Crystal record: NiRhF5 (Cmcm)

The starting structure is that of MnAlF5 (Cmcm), with Mn replaced by Ni, and Al replaced by Rh.

Method
VASP relaxed the atoms and the lattice in PBE+U, with PBE PAW potentials (F, Ni_pv, Rh_pv), a 520 eV cutoff, Gaussian smearing of 0.05 eV, U = 6.2 eV on Ni d and 5×3×3 k-points along the computed cell's own vectors. r2SCAN was run once at that geometry, with no U, from the same starting spins. The spins are collinear and spin–orbit coupling is left out, so no moment has an orbital part. An atom's moment is the part within a sphere round it, so the atoms' moments needn't add up to the cell's. In a test, such moments on V to Ni lay typically 0.2 to 0.4 μB from measured ordered moments. In a test, a search of spin orders like the one below ended with antiparallel spins for three in four known antiferromagnets, and with parallel ones for seven in eight ferromagnets.

Computing times, on virtual CPUs of a shared server
Method | k-points | Work | Runs | Total CPU time
PBE+U (VASP) | 5×3×3 | 1 cell of 28 atoms, relaxed | 8 | 10 h
r2SCAN (VASP) | 5×3×3 | 1 cell of 28 atoms, fixed geometry | 1 | 3.3 h
A total includes any relaxation, mostly from another method's geometry, and further runs for band edges, spin states, other properties or references, whose cells and meshes can differ.

A machine-learned potential finds that the relaxed structure, once disturbed, distorts and gains about 52 meV per atom or more. The PBE+U formation energy is against the pure elements, each relaxed by the same method but with no U on Ni. It includes the fitted corrections of Wang et al. (2021) that the Materials Project uses: −0.462 eV for each F and −2.541 eV for each Ni. In a test on known compounds, such values lay typically 0.05 eV per atom from measured enthalpies, and over 0.18 in one case of ten. It doesn't show whether the crystal is stable against other compounds.

Structure
The crystal is orthorhombic (Cmcm). Its 28-atom cell in JSON:
{"lattice_angstrom": [[1.9144, -5.0767, 0.0], [7.6578, 0.0, 0.0], [0.0, 0.0, 9.6598]], "species": ["F", "F", "F", "F", "F", "F", "F", "F", "F", "F", "F", "F", "F", "F", "F", "F", "F", "F", "F", "F", "Ni", "Ni", "Ni", "Ni", "Rh", "Rh", "Rh", "Rh"], "fractional": [[0.3348, 0.1663, 0.75], [0.6652, 0.3337, 0.25], [0.8736, 0.0316, 0.1045], [0.1264, 0.4684, 0.8955], [0.3273, 0.1682, 0.4013], [0.6727, 0.3318, 0.5987], [0.6727, 0.3318, 0.9013], [0.3273, 0.1682, 0.0987], [0.8736, 0.0316, 0.3955], [0.1264, 0.4684, 0.6045], [0.3348, 0.6663, 0.75], [0.6652, 0.8337, 0.25], [0.8736, 0.5316, 0.1045], [0.1264, 0.9684, 0.8955], [0.3273, 0.6682, 0.4013], [0.6727, 0.8318, 0.5987], [0.6727, 0.8318, 0.9013], [0.3273, 0.6682, 0.0987], [0.8736, 0.5316, 0.3955], [0.1264, 0.9684, 0.6045], [0.0, 0.25, 0.0], [0.0, 0.25, 0.5], [0.0, 0.75, 0.0], [0.0, 0.75, 0.5], [0.4062, 0.3984, 0.75], [0.5938, 0.1016, 0.25], [0.4062, 0.8984, 0.75], [0.5938, 0.6016, 0.25]]}

Spin moments in μB, in the same order of atoms:
PBE+U: 0.00 0.00 0.00 0.00 −0.01 −0.01 0.01 0.01 0.00 0.00 0.00 0.00 0.00 0.00 0.01 0.01 −0.01 −0.01 0.00 0.00 1.85 −1.85 −1.85 1.85 0.00 0.00 0.00 0.00
r2SCAN: 0.00 0.00 0.00 0.00 −0.02 −0.02 0.02 0.02 0.00 0.00 0.00 0.00 0.00 0.00 0.02 0.02 −0.02 −0.02 0.00 0.00 1.77 −1.77 −1.77 1.77 0.00 0.00 0.00 0.00

Results
Property | Method and value
Net spin moment of the 28-atom cell | PBE+U gives 0.00 μB, r2SCAN gives 0.00 μB
Formation energy | PBE+U gives −1.941 eV/atom
Volume | PBE+U gives 13.41 Å³ per atom

In PBE+U the state given has antiparallel spins that cancel, and a gap at the computed k-points. Its spins started with sizes of 3 μB on Ni. The cell was doubled to hold this order. The crystal was first relaxed from a start with parallel spins, and two other patterns of signs were then tried at that geometry. The lower lay 5 meV per atom of Ni below the first state, so it was relaxed in its turn and is the one given. The first had parallel spins, with a net moment of 8.00 μB for this cell. So small a difference leaves the true order open. The relaxation kept the symmetry of the atoms and their starting spins. Any distortions of under 0.02 Å were then averaged out.